Tetragonal BaSr2CaZn from first principles

This crystal was modelled from BaSr2CaPd (P4/mmm) by replacing Pd by Zn.

We optimised the atoms and lattice with plane-wave r2SCAN in our DFT code, keeping the symmetry. For comparison we relaxed it with PBEsol (our DFT code).

Computing times, on virtual CPUs of a shared AMD EPYC server
Method | k-points | One run
r2SCAN (our DFT code) | 7×7×7 | 45 s on 1 CPU
PBEsol (our DFT code) | 7×7×7 | 37 s on 1 CPU
MS2 (GPAW) | 7×7×7 | not given
One run is the wall time to compute the 5-atom cell from scratch, at fixed geometry with those k-points, plus any analysis of its bands, orbitals and charges, which differs between methods.

The plasma energy is the unscreened one, from the bands' slopes on the Fermi surface, which was sampled on a fine grid of its own, and not on the k-mesh. It is not the plasmon's energy, which is shifted by transitions between bands. Among metals that have been measured, Drude fits to optical data mostly come within 10% of such values for simple and noble metals. They are up to about 40% lower for transition metals and their compounds, and lower still for strongly correlated ones. The mean over directions is a root mean square. The resistivity is only the part that phonons cause in a perfect, ordered crystal, by the Boltzmann equation with harmonic phonons and no thermal expansion. In tests, half of 74 compounds measured 1.1 to 2 times r2SCAN's value, or 1.2 to 2.1 times PBEsol's, in part from their defects. A quarter measured more, carbides often several times as much, and a few about a third less than was computed. The mean over directions is the inverse of the mean conductivity, and is near a polycrystal's value.

Tetragonal, P4/mmm (No. 123), with a = 6.307 Å, c = 6.026 Å
Ca 1c (1/2, 1/2, 0)
Sr 2e (0, 1/2, 1/2)
Zn 1d (1/2, 1/2, 1/2)
Ba 1a (0, 0, 0)

Formation energy (eV/atom): r2SCAN gives −0.028, PBEsol gives −0.001
Volume per atom (Å³): r2SCAN gives 47.94, PBEsol gives 45.15
Resistivity from phonons at 300 K (mean over directions), in μΩ cm: r2SCAN gives 83.5, PBEsol gives 97.0
Drude plasma energy (mean over directions), in eV: r2SCAN gives 2.37, PBEsol gives 2.26

It has no band gap in r2SCAN.

At 0 K, r2SCAN finds no imaginary vibration in a supercell of 40 atoms.